Hexagonal WCrP2Cl2 from first principles

WCrP2Cl2 was built from WMoP2Cl2 (P-6m2; itself made from MoTe2 by substitution) by replacing Mo by Cr.

Structure relaxed by rev-vdW-DF2 in the program VASP.

Computing times, on virtual CPUs of a shared server
Method | k-points | One run
rev-vdW-DF2 (VASP) | 15×15×3 | 2.2 min on 2 CPUs
One run is the wall time to compute the 6-atom cell from scratch, at fixed geometry with those k-points, plus any analysis of its bands, orbitals and charges, which differs between methods.

A machine-learned potential finds that this structure, once disturbed, distorts and gains at least 196 meV per atom. The density of states is a broadened average over interpolated bands, and can be 20% or more from the value at the Fermi level itself. The properties listed below are for a state with no moment on Cr. The formation energy's elemental references include orthorhombic P.

Formation energy (eV/atom): rev-vdW-DF2 gives −0.045
Volume per atom (Å³): rev-vdW-DF2 gives 16.27
Density of states at E_F (states/eV per atom): rev-vdW-DF2 gives 0.83

It has no band gap in rev-vdW-DF2, and the states at the Fermi level are mainly Cr d and W d.

The crystal is hexagonal (P-6m2). Its primitive cell in fractional coordinates:
a, b, c = 2.959, 2.959, 12.879 Å; α, β, γ = 90°, 90°, 120°
P 0 0 0.3736
P 0 0 0.6264
Cl 0.3333 0.6667 0.8554
Cl 0.3333 0.6667 0.1446
Cr 0.3333 0.6667 0.5
W 0 0 0